CdCo3O4 (Cm)

This crystal was derived from CdZn3O4 (Cm; itself made from ZnO by substitution) by rearranging the Zn and Cd atoms into a pattern of space group P1, then replacing Zn by Co.

Method
PBEsol: plane-wave DFT (VASP), gave the structure
PET-OMat-S: machine-learned potential, relaxed for itself

Computing times, on virtual CPUs of a shared server
Method | k-points | One run
PBEsol (VASP) | 6×6×6 | 3.8 min on 16 CPUs
PET-OMat-S | n/a | under 1 s on 1 CPU
One run is the wall time to compute the 16-atom cell from scratch, at fixed geometry with those k-points, plus any analysis of its bands, orbitals and charges, which differs between methods.

PBEsol often misses the gap of magnetic compounds like this one. Bulk CdCo3O4 was computed with parallel spins. At its relaxed geometry under PBEsol, one antiparallel start ends about 30 meV per magnetic atom lower, so the moment, gap and stability given are not the ground state's.

Structure
The crystal is monoclinic (Cm). Its primitive cell in fractional coordinates:
a, b, c = 6.226, 6.226, 6.469 Å; α, β, γ = 103.86°, 74°, 62.31°
O 0.7956 0.0688 0.3288
O 0.7696 0.0577 0.7881
O 0.3691 0.051 0.1818
O 0.3463 0.9967 0.6675
O 0.24 0.6244 0.3288
O 0.3066 0.6524 0.8457
O 0.8486 0.5481 0.1996
O 0.8292 0.5138 0.6675
Co 0.5726 0.9302 0.3607
Co 0.5615 0.8944 0.8329
Co 0.0694 0.4333 0.3607
Co 0.6761 0.3047 0.6443
Co 0.1886 0.8677 0.1791
Co 0.1604 0.8204 0.6443
Cd 0.1081 0.4414 0.8334
Cd 0.6795 0.3164 0.1369

Properties
Method | Formation energy (eV/atom) | Spin moment per atom (μB) | Volume per atom (Å³) | Bulk modulus (GPa)
PBEsol | −0.699 | 1.12 | 12.03 | n/a
PET-OMat-S | n/a | n/a | 13.35 | 116

It has no band gap in PBEsol, and the states at the Fermi level are mainly Co d.

Stability
At 0 K, PET-OMat-S finds no imaginary vibration at the zone centre.